Relaxed structures: MgSiN2

A uniaxial stress strained MgSiN2 along [100]. Positive strain is tensile. The atoms and the rest of the lattice relaxed, so that the only stress is the imposed one.

MgSiN2 (Pna21), -2.4% uniaxial strain along [100], relaxed in r2SCAN:
{"group": "Pna2_1", "cell": {"a": 5.145, "b": 6.528, "c": 4.99}, "sites": [["Mg", "4a", 0.0797, 0.1235, 0.0014], ["N", "4a", 0.0461, 0.5945, 0.3596], ["N", "4a", 0.1041, 0.1558, 0.423], ["Si", "4a", 0.0705, 0.6251, 0.0131]]}

MgSiN2 (Pna21), -2.4% uniaxial strain along [100], relaxed in PBEsol:
{"group": "Pna2_1", "cell": {"a": 5.15, "b": 6.55, "c": 4.998}, "sites": [["Mg", "4a", 0.079, 0.1235, 0.0017], ["N", "4a", 0.0458, 0.5948, 0.3599], ["N", "4a", 0.1035, 0.1556, 0.4226], ["Si", "4a", 0.0705, 0.6251, 0.0129]]}

MgSiN2 (Pna21), -1.2% uniaxial strain along [100], relaxed in r2SCAN:
{"group": "Pna2_1", "cell": {"a": 5.209, "b": 6.489, "c": 4.988}, "sites": [["Mg", "4a", 0.0823, 0.1232, 0.0011], ["N", "4a", 0.0473, 0.5949, 0.3598], ["N", "4a", 0.1068, 0.1558, 0.4232], ["Si", "4a", 0.0704, 0.6253, 0.013]]}

MgSiN2 (Pna21), -1.2% uniaxial strain along [100], relaxed in PBEsol:
{"group": "Pna2_1", "cell": {"a": 5.213, "b": 6.509, "c": 4.997}, "sites": [["Mg", "4a", 0.0816, 0.1231, 0.0014], ["N", "4a", 0.0472, 0.5952, 0.36], ["N", "4a", 0.1062, 0.1555, 0.4228], ["Si", "4a", 0.0704, 0.6253, 0.0128]]}

MgSiN2 (Pna21), +1.2% uniaxial strain along [100], relaxed in r2SCAN:
{"group": "Pna2_1", "cell": {"a": 5.335, "b": 6.42, "c": 4.98}, "sites": [["Mg", "4a", 0.0869, 0.1224, 0], ["N", "4a", 0.0493, 0.5957, 0.3604], ["N", "4a", 0.1119, 0.1556, 0.4239], ["Si", "4a", 0.0698, 0.6256, 0.0129]]}

MgSiN2 (Pna21), +1.2% uniaxial strain along [100], relaxed in PBEsol:
{"group": "Pna2_1", "cell": {"a": 5.339, "b": 6.437, "c": 4.989}, "sites": [["Mg", "4a", 0.0863, 0.1223, 0.0004], ["N", "4a", 0.0493, 0.5961, 0.3606], ["N", "4a", 0.1114, 0.1554, 0.4235], ["Si", "4a", 0.0699, 0.6257, 0.0126]]}

MgSiN2 (Pna21), +2.4% uniaxial strain along [100], relaxed in r2SCAN:
{"group": "Pna2_1", "cell": {"a": 5.398, "b": 6.39, "c": 4.974}, "sites": [["Mg", "4a", 0.089, 0.122, 0.9992], ["N", "4a", 0.0501, 0.5962, 0.3608], ["N", "4a", 0.1142, 0.1556, 0.4243], ["Si", "4a", 0.0694, 0.6258, 0.0128]]}

MgSiN2 (Pna21), +2.4% uniaxial strain along [100], relaxed in PBEsol:
{"group": "Pna2_1", "cell": {"a": 5.403, "b": 6.405, "c": 4.983}, "sites": [["Mg", "4a", 0.0885, 0.1219, 0.9997], ["N", "4a", 0.0501, 0.5965, 0.361], ["N", "4a", 0.1138, 0.1553, 0.4239], ["Si", "4a", 0.0696, 0.6259, 0.0125]]}

MgSiN2 (Pna21), +2.4% uniaxial strain along [100], other dimensions held, relaxed in r2SCAN:
{"group": "Pna2_1", "cell": {"a": 5.398, "b": 6.453, "c": 4.985}, "sites": [["Mg", "4a", 0.0882, 0.1223, 0.9987], ["N", "4a", 0.0491, 0.5954, 0.3607], ["N", "4a", 0.1137, 0.1562, 0.4249], ["Si", "4a", 0.0691, 0.6258, 0.0128]]}

MgSiN2 (Pna21), +2.4% uniaxial strain along [100], other dimensions held, relaxed in PBEsol:
{"group": "Pna2_1", "cell": {"a": 5.403, "b": 6.472, "c": 4.994}, "sites": [["Mg", "4a", 0.0877, 0.1222, 0.9991], ["N", "4a", 0.0492, 0.5957, 0.3609], ["N", "4a", 0.1132, 0.156, 0.4246], ["Si", "4a", 0.0693, 0.6258, 0.0125]]}
